Relaxed structures: TaNiAl2

Films of TaNiAl2 with (100) faces were cut to different thicknesses. Each has the bulk's composition, and bare surfaces. The in-plane lattice was held at the bulk's, and all atoms relaxed.

The (100) surface of TaNiAl2 (I-4m2), 3.7 Å film, relaxed in LDA (VASP):
8
Lattice="8.0016 0 0 0 3.75 0 0 0 14.8711" pbc="T T F"
Al 2.287 0 6.038
Al 7.447 1.875 6.494
Ta 4.337 1.875 6.722
Ni 5.932 0 7.283
Ni 1.932 1.875 7.588
Ta 0.337 0 8.149
Al 3.446 0 8.377
Al 6.288 1.875 8.833

The (100) surface of TaNiAl2 (I-4m2), 9.4 Å film, relaxed in LDA (VASP):
20
Lattice="8.0016 0 0 0 3.75 0 0 0 20.4843" pbc="T T F"
Al 2.194 0 6.449
Al 7.408 1.875 6.367
Ta 4.276 1.875 6.565
Ni 5.954 0 6.815
Ni 1.973 1.875 8.244
Ta 0.102 0 8.256
Al 4.01 0 8.411
Al 6.036 1.875 8.632
Al 1.982 0 10.242
Ni 6.135 0 10.242
Al 0.112 1.875 10.242
Ta 3.878 1.875 10.242
Al 6.036 1.875 11.852
Al 4.01 0 12.073
Ta 0.102 0 12.228
Ni 1.973 1.875 12.24
Ni 5.954 0 13.669
Ta 4.276 1.875 13.919
Al 2.194 0 14.035
Al 7.408 1.875 14.117
